Relaxed structures: Zr4PtCu

In Zr4PtCu, one Pt atom in 4 was replaced by Al, Co or Au. All runs used one cell of 24 atoms, in which the atoms and the lattice relaxed.

Zr4PtCu (P4/mmm), relaxed in SG4 (VASP):
{"group": "P4/mmm", "cell": {"a": 3.282, "c": 10.697}, "sites": [["Cu", "1d", 0.5, 0.5, 0.5], ["Pt", "1a", 0, 0, 0], ["Zr", "2g", 0, 0, 0.3461], ["Zr", "2h", 0.5, 0.5, 0.1552]]}

Zr4PtCu (P4/mmm), relaxed in r2SCAN+rVV10 (our DFT code):
{"group": "P4/mmm", "cell": {"a": 3.299, "c": 10.761}, "sites": [["Cu", "1d", 0.5, 0.5, 0.5], ["Pt", "1a", 0, 0, 0], ["Zr", "2g", 0, 0, 0.3461], ["Zr", "2h", 0.5, 0.5, 0.1554]]}

Zr4PtCu (P4/mmm), relaxed in HSE03 (our DFT code):
{"group": "P4/mmm", "cell": {"a": 3.304, "c": 10.869}, "sites": [["Cu", "1d", 0.5, 0.5, 0.5], ["Pt", "1a", 0, 0, 0], ["Zr", "2g", 0, 0, 0.3433], ["Zr", "2h", 0.5, 0.5, 0.1548]]}

Zr4PtCu (P4/mmm), relaxed in HSE06 (our DFT code):
{"group": "P4/mmm", "cell": {"a": 3.302, "c": 10.87}, "sites": [["Cu", "1d", 0.5, 0.5, 0.5], ["Pt", "1a", 0, 0, 0], ["Zr", "2g", 0, 0, 0.343], ["Zr", "2h", 0.5, 0.5, 0.1548]]}

Al substituting for Pt in Zr4PtCu (P4/mmm), 1 in 4, relaxed in r2SCAN (our DFT code):
{"group": "I4/mmm", "cell": {"a": 6.475, "c": 22.734}, "sites": [["Al", "2a", 0, 0, 0], ["Cu", "8f", 0.25, 0.25, 0.25], ["Pt", "2b", 0, 0, 0.5], ["Pt", "4c", 0, 0.5, 0], ["Zr", "4e", 0, 0, 0.1724], ["Zr", "4e", 0, 0, 0.3243], ["Zr", "8g", 0, 0.5, 0.1747], ["Zr", "16m", 0.2468, 0.2468, 0.4201]]}

Al substituting for Pt in Zr4PtCu (P4/mmm), 1 in 4, relaxed in PBEsol (our DFT code):
{"group": "I4/mmm", "cell": {"a": 6.418, "c": 22.425}, "sites": [["Al", "2a", 0, 0, 0], ["Cu", "8f", 0.25, 0.25, 0.25], ["Pt", "2b", 0, 0, 0.5], ["Pt", "4c", 0, 0.5, 0], ["Zr", "4e", 0, 0, 0.1728], ["Zr", "4e", 0, 0, 0.3241], ["Zr", "8g", 0, 0.5, 0.175], ["Zr", "16m", 0.2471, 0.2471, 0.4199]]}

Al substituting for Pt in Zr4PtCu (P4/mmm), 1 in 4, relaxed in r2SCAN+rVV10 (our DFT code):
{"group": "I4/mmm", "cell": {"a": 6.453, "c": 22.658}, "sites": [["Al", "2a", 0, 0, 0], ["Cu", "8f", 0.25, 0.25, 0.25], ["Pt", "2b", 0, 0, 0.5], ["Pt", "4c", 0, 0.5, 0], ["Zr", "4e", 0, 0, 0.1725], ["Zr", "4e", 0, 0, 0.3242], ["Zr", "8g", 0, 0.5, 0.1749], ["Zr", "16m", 0.2469, 0.2469, 0.4201]]}

Al substituting for Pt in Zr4PtCu (P4/mmm), 1 in 4, relaxed in HSE03 (our DFT code):
{"group": "I4/mmm", "cell": {"a": 6.469, "c": 22.839}, "sites": [["Al", "2a", 0, 0, 0], ["Cu", "8f", 0.25, 0.25, 0.25], ["Pt", "2b", 0, 0, 0.5], ["Pt", "4c", 0, 0.5, 0], ["Zr", "4e", 0, 0, 0.171], ["Zr", "4e", 0, 0, 0.3257], ["Zr", "8g", 0, 0.5, 0.1732], ["Zr", "16m", 0.2467, 0.2467, 0.4202]]}

Al substituting for Pt in Zr4PtCu (P4/mmm), 1 in 4, relaxed in HSE06 (our DFT code):
{"group": "I4/mmm", "cell": {"a": 6.462, "c": 22.868}, "sites": [["Al", "2a", 0, 0, 0], ["Cu", "8f", 0.25, 0.25, 0.25], ["Pt", "2b", 0, 0, 0.5], ["Pt", "4c", 0, 0.5, 0], ["Zr", "4e", 0, 0, 0.1708], ["Zr", "4e", 0, 0, 0.3258], ["Zr", "8g", 0, 0.5, 0.173], ["Zr", "16m", 0.2467, 0.2467, 0.4202]]}

Co substituting for Pt in Zr4PtCu (P4/mmm), 1 in 4, spin-polarized, relaxed in r2SCAN (our DFT code):
{"group": "I4/mmm", "cell": {"a": 6.556, "c": 21.857}, "sites": [["Co", "2a", 0, 0, 0], ["Cu", "8f", 0.25, 0.25, 0.25], ["Pt", "2b", 0, 0, 0.5], ["Pt", "4c", 0, 0.5, 0], ["Zr", "4e", 0, 0, 0.1728], ["Zr", "4e", 0, 0, 0.3278], ["Zr", "8g", 0, 0.5, 0.1731], ["Zr", "16m", 0.2476, 0.2476, 0.0772]]}

Co substituting for Pt in Zr4PtCu (P4/mmm), 1 in 4, spin-polarized, relaxed in PBEsol (our DFT code):
{"group": "I4/mmm", "cell": {"a": 6.52, "c": 21.373}, "sites": [["Co", "2a", 0, 0, 0], ["Cu", "8f", 0.25, 0.25, 0.25], ["Pt", "2b", 0, 0, 0.5], ["Pt", "4c", 0, 0.5, 0], ["Zr", "4e", 0, 0, 0.1737], ["Zr", "4e", 0, 0, 0.3289], ["Zr", "8g", 0, 0.5, 0.1728], ["Zr", "16m", 0.2457, 0.2457, 0.0764]]}

Co substituting for Pt in Zr4PtCu (P4/mmm), 1 in 4, spin-polarized, relaxed in r2SCAN+rVV10 (our DFT code):
{"group": "I4/mmm", "cell": {"a": 6.537, "c": 21.762}, "sites": [["Co", "2a", 0, 0, 0], ["Cu", "8f", 0.25, 0.25, 0.25], ["Pt", "2b", 0, 0, 0.5], ["Pt", "4c", 0, 0.5, 0], ["Zr", "4e", 0, 0, 0.173], ["Zr", "4e", 0, 0, 0.3277], ["Zr", "8g", 0, 0.5, 0.1732], ["Zr", "16m", 0.2475, 0.2475, 0.0772]]}

Co substituting for Pt in Zr4PtCu (P4/mmm), 1 in 4, spin-polarized, relaxed in HSE03 (our DFT code):
{"group": "I4/mmm", "cell": {"a": 6.547, "c": 22.027}, "sites": [["Co", "2a", 0, 0, 0], ["Cu", "8f", 0.25, 0.25, 0.25], ["Pt", "2b", 0, 0, 0.5], ["Pt", "4c", 0, 0.5, 0], ["Zr", "4e", 0, 0, 0.1711], ["Zr", "4e", 0, 0, 0.3284], ["Zr", "8g", 0, 0.5, 0.1721], ["Zr", "16m", 0.2488, 0.2488, 0.0774]]}

Co substituting for Pt in Zr4PtCu (P4/mmm), 1 in 4, spin-polarized, relaxed in HSE06 (our DFT code):
{"group": "I4/mmm", "cell": {"a": 6.542, "c": 22.047}, "sites": [["Co", "2a", 0, 0, 0], ["Cu", "8f", 0.25, 0.25, 0.25], ["Pt", "2b", 0, 0, 0.5], ["Pt", "4c", 0, 0.5, 0], ["Zr", "4e", 0, 0, 0.1709], ["Zr", "4e", 0, 0, 0.3285], ["Zr", "8g", 0, 0.5, 0.1719], ["Zr", "16m", 0.2488, 0.2488, 0.0774]]}

Au substituting for Pt in Zr4PtCu (P4/mmm), 1 in 4, relaxed in r2SCAN (our DFT code):
{"group": "I4/mmm", "cell": {"a": 6.587, "c": 21.944}, "sites": [["Au", "2a", 0, 0, 0], ["Cu", "8f", 0.25, 0.25, 0.25], ["Pt", "2b", 0, 0, 0.5], ["Pt", "4c", 0, 0.5, 0], ["Zr", "4e", 0, 0, 0.1731], ["Zr", "4e", 0, 0, 0.3256], ["Zr", "8g", 0, 0.5, 0.1738], ["Zr", "16m", 0.2476, 0.2476, 0.4211]]}

Au substituting for Pt in Zr4PtCu (P4/mmm), 1 in 4, relaxed in PBEsol (our DFT code):
{"group": "I4/mmm", "cell": {"a": 6.535, "c": 21.629}, "sites": [["Au", "2a", 0, 0, 0], ["Cu", "8f", 0.25, 0.25, 0.25], ["Pt", "2b", 0, 0, 0.5], ["Pt", "4c", 0, 0.5, 0], ["Zr", "4e", 0, 0, 0.1732], ["Zr", "4e", 0, 0, 0.3253], ["Zr", "8g", 0, 0.5, 0.174], ["Zr", "16m", 0.2476, 0.2476, 0.421]]}

Au substituting for Pt in Zr4PtCu (P4/mmm), 1 in 4, relaxed in SG4 (VASP):
{"group": "I4/mmm", "cell": {"a": 6.539, "c": 21.667}, "sites": [["Au", "2a", 0, 0, 0], ["Cu", "8f", 0.25, 0.25, 0.25], ["Pt", "2b", 0, 0, 0.5], ["Pt", "4c", 0, 0.5, 0], ["Zr", "4e", 0, 0, 0.1731], ["Zr", "4e", 0, 0, 0.3255], ["Zr", "8g", 0, 0.5, 0.1738], ["Zr", "16m", 0.2476, 0.2476, 0.4212]]}

Au substituting for Pt in Zr4PtCu (P4/mmm), 1 in 4, relaxed in r2SCAN+rVV10 (our DFT code):
{"group": "I4/mmm", "cell": {"a": 6.569, "c": 21.839}, "sites": [["Au", "2a", 0, 0, 0], ["Cu", "8f", 0.25, 0.25, 0.25], ["Pt", "2b", 0, 0, 0.5], ["Pt", "4c", 0, 0.5, 0], ["Zr", "4e", 0, 0, 0.1732], ["Zr", "4e", 0, 0, 0.3255], ["Zr", "8g", 0, 0.5, 0.1739], ["Zr", "16m", 0.2477, 0.2477, 0.4211]]}

Au substituting for Pt in Zr4PtCu (P4/mmm), 1 in 4, relaxed in HSE03 (our DFT code):
{"group": "I4/mmm", "cell": {"a": 6.569, "c": 22.129}, "sites": [["Au", "2a", 0, 0, 0], ["Cu", "8f", 0.25, 0.25, 0.25], ["Pt", "2b", 0, 0, 0.5], ["Pt", "4c", 0, 0.5, 0], ["Zr", "4e", 0, 0, 0.1718], ["Zr", "4e", 0, 0, 0.3268], ["Zr", "8g", 0, 0.5, 0.1726], ["Zr", "16m", 0.2476, 0.2476, 0.4212]]}

Au substituting for Pt in Zr4PtCu (P4/mmm), 1 in 4, relaxed in HSE06 (our DFT code):
{"group": "I4/mmm", "cell": {"a": 6.559, "c": 22.175}, "sites": [["Au", "2a", 0, 0, 0], ["Cu", "8f", 0.25, 0.25, 0.25], ["Pt", "2b", 0, 0, 0.5], ["Pt", "4c", 0, 0.5, 0], ["Zr", "4e", 0, 0, 0.1716], ["Zr", "4e", 0, 0, 0.327], ["Zr", "8g", 0, 0.5, 0.1724], ["Zr", "16m", 0.2476, 0.2476, 0.4211]]}
